Monoclinic BaCuCrS3 from first principles

This crystal was derived from BaCuCrTe3 (P21/m) by replacing Te by S.

How was it computed?
The geometry is from r2SCAN (our DFT code, 500 eV cutoff) under symmetry constraints. Single-point runs followed with the hybrid HSE06 (our DFT code). Values from PBEsol (our DFT code) follow a separate relaxation.

Computing times, on virtual CPUs of a shared AMD EPYC server
Method | k-points | One run
r2SCAN (our DFT code) | 4×8×4 | 2.1 min on 2 CPUs
r2SCAN (VASP) | 4×8×4 | not given
PBEsol (our DFT code) | 4×8×4 | 2.1 min on 1 CPU
r2SCAN+rVV10 (our DFT code) | 4×8×4 | 76 s on 2 CPUs
PBE0 (our DFT code) | 2×4×2 | 99 s on 2 CPUs
HSE06 (our DFT code) | 4×8×4 | 77 s on 12 CPUs
PBEsol+DMFT (w2dynamics) | 10×6×4 | not given
One run is the wall time to compute the 12-atom cell from scratch, at fixed geometry with those k-points, plus any analysis of its bands, orbitals and charges, which differs between methods. Semilocal runs correct the energies, forces and stresses of PBE0 (our DFT code) for a coarse k-mesh, and a single run's time leaves them out. DMFT's k-points and times are for primitive cells, which can have fewer atoms, and one run covers its bands and all the iterations of its loop.

The formation energy's elemental references include the S8 molecule. Bulk BaCuCrS3 was computed with parallel spins. At its relaxed geometry under PBEsol, the lower of two antiparallel starts ends within 15 meV per magnetic atom, so the true order is left open.

Where are the atoms?
The crystal is monoclinic (P21/m). Its primitive cell in extended XYZ format, in Å:
12
Lattice="7.8029 0 -0.195 0 3.8079 0 -2.6043 0 8.3524" pbc="T T T"
Cr 4.853 2.856 1.108
Cr 0.346 0.952 7.05
Cu -0.909 2.856 4.94
Cu 6.108 0.952 3.218
S -1.275 2.856 7.205
S 6.474 0.952 0.953
S 1.92 2.856 7.08
S 3.278 0.952 1.077
S 4.783 2.856 3.572
S 0.416 0.952 4.585
Ba 1.027 2.856 2.126
Ba 4.171 0.952 6.032

What does the calculation predict?
Property | Method and value
Band gap (eV) | r2SCAN gives 0.48, HSE06 gives 1.30, PBEsol gives 0.00
Formation energy (eV/atom) | r2SCAN gives −1.343, PBEsol gives −1.100
Spin moment per atom (μB) | r2SCAN gives 0.50, HSE06 gives 0.50, PBEsol gives 0.50
Volume per atom (Å³) | r2SCAN gives 20.52, PBEsol gives 19.41

In r2SCAN the valence edge is mainly S p and Cu d. PBE0 typically makes a semiconductor's gap 0.5 eV too wide. The hybrid PBE0 in our DFT code disagrees on the band gap, giving 2.01 eV. Dynamical mean-field theory (PBEsol+DMFT in w2dynamics; U = 4.5 eV and J = 0.7 eV on Cr d; a static U of 3 eV on S p) describes the paramagnet at 600 K. Such results depend on U and J, and a gap is typically 0.6 eV off. The paramagnet is an insulator, whose states are 13% Cr d just below the gap and 56% just above. It has a gap of about 0.8 eV and unscreened d moments of up to 3.1 μB.

What is known of its stability?
At 0 K, the machine-learned potential SevenNet-0 finds no imaginary vibration in a supercell of 24 atoms.